Relaxed structures: CdSiAs2

Biaxial strain was applied to CdSiAs2 in the (001) plane. Positive strain is tensile. Indices refer to the conventional cell of the ordered crystal (I-42d). The atoms and the rest of the lattice relaxed, so that the only stress is the imposed one.

CdSiAs2 (I-42d), relaxed in PBE+D3(BJ) (CP2K):
{"group": "I-42d", "cell": {"a": 5.924, "c": 10.961}, "sites": [["As", "8d", 0.2114, 0.25, 0.625], ["Cd", "4a", 0, 0, 0], ["Si", "4b", 0, 0, 0.5]]}

CdSiAs2 (I-42d), +1.5% biaxial strain in the (001) plane, relaxed in PBE (VASP):
{"group": "I-42d", "cell": {"a": 6.069, "c": 10.891}, "sites": [["As", "8d", 0.2094, 0.25, 0.625], ["Cd", "4a", 0, 0, 0], ["Si", "4b", 0, 0, 0.5]]}

CdSiAs2 (I-42d), +1.5% biaxial strain in the (001) plane, relaxed in WC (GPAW):
{"group": "I-42d", "cell": {"a": 5.966, "c": 10.777}, "sites": [["As", "8d", 0.2129, 0.25, 0.625], ["Cd", "4a", 0, 0, 0], ["Si", "4b", 0, 0, 0.5]]}

CdSiAs2 (I-42d), +1.5% biaxial strain in the (001) plane, relaxed in PBE+D3(BJ) (CP2K):
{"group": "I-42d", "cell": {"a": 6.014, "c": 10.742}, "sites": [["As", "8d", 0.2106, 0.25, 0.625], ["Cd", "4a", 0, 0, 0], ["Si", "4b", 0, 0, 0.5]]}

CdSiAs2 (I-42d), +3% biaxial strain in the (001) plane, relaxed in PBE (VASP):
{"group": "I-42d", "cell": {"a": 6.159, "c": 10.679}, "sites": [["As", "8d", 0.2083, 0.25, 0.625], ["Cd", "4a", 0, 0, 0], ["Si", "4b", 0, 0, 0.5]]}

CdSiAs2 (I-42d), +3% biaxial strain in the (001) plane, relaxed in WC (GPAW):
{"group": "I-42d", "cell": {"a": 6.054, "c": 10.557}, "sites": [["As", "8d", 0.212, 0.25, 0.625], ["Cd", "4a", 0, 0, 0], ["Si", "4b", 0, 0, 0.5]]}

CdSiAs2 (I-42d), +3% biaxial strain in the (001) plane, relaxed in PBE+D3(BJ) (CP2K):
{"group": "I-42d", "cell": {"a": 6.103, "c": 10.515}, "sites": [["As", "8d", 0.2096, 0.25, 0.625], ["Cd", "4a", 0, 0, 0], ["Si", "4b", 0, 0, 0.5]]}

CdSiAs2 (I-42d), +4.5% biaxial strain in the (001) plane, relaxed in PBE (VASP):
{"group": "I-42d", "cell": {"a": 6.248, "c": 10.461}, "sites": [["As", "8d", 0.2071, 0.25, 0.625], ["Cd", "4a", 0, 0, 0], ["Si", "4b", 0, 0, 0.5]]}

CdSiAs2 (I-42d), +4.5% biaxial strain in the (001) plane, relaxed in WC (GPAW):
{"group": "I-42d", "cell": {"a": 6.142, "c": 10.324}, "sites": [["As", "8d", 0.211, 0.25, 0.625], ["Cd", "4a", 0, 0, 0], ["Si", "4b", 0, 0, 0.5]]}

CdSiAs2 (I-42d), +4.5% biaxial strain in the (001) plane, relaxed in r2SCAN (GPAW):
{"group": "I-42d", "cell": {"a": 6.182, "c": 10.307}, "sites": [["As", "8d", 0.2072, 0.25, 0.625], ["Cd", "4a", 0, 0, 0], ["Si", "4b", 0, 0, 0.5]]}

CdSiAs2 (I-42d), +4.5% biaxial strain in the (001) plane, relaxed in PBE+D3(BJ) (CP2K):
{"group": "I-42d", "cell": {"a": 6.192, "c": 10.275}, "sites": [["As", "8d", 0.2086, 0.25, 0.625], ["Cd", "4a", 0, 0, 0], ["Si", "4b", 0, 0, 0.5]]}

CdSiAs2 (I-42d), +4.5% biaxial strain in the (001) plane, other dimensions held, relaxed in PBE (VASP):
{"group": "I-42d", "cell": {"a": 6.248, "c": 11.1}, "sites": [["As", "8d", 0.2073, 0.25, 0.625], ["Cd", "4a", 0, 0, 0], ["Si", "4b", 0, 0, 0.5]]}

CdSiAs2 (I-42d), +4.5% biaxial strain in the (001) plane, other dimensions held, relaxed in WC (GPAW):
{"group": "I-42d", "cell": {"a": 6.142, "c": 10.987}, "sites": [["As", "8d", 0.2112, 0.25, 0.625], ["Cd", "4a", 0, 0, 0], ["Si", "4b", 0, 0, 0.5]]}

CdSiAs2 (I-42d), +4.5% biaxial strain in the (001) plane, other dimensions held, relaxed in PBE+D3(BJ) (CP2K):
{"group": "I-42d", "cell": {"a": 6.192, "c": 10.957}, "sites": [["As", "8d", 0.209, 0.25, 0.625], ["Cd", "4a", 0, 0, 0], ["Si", "4b", 0, 0, 0.5]]}
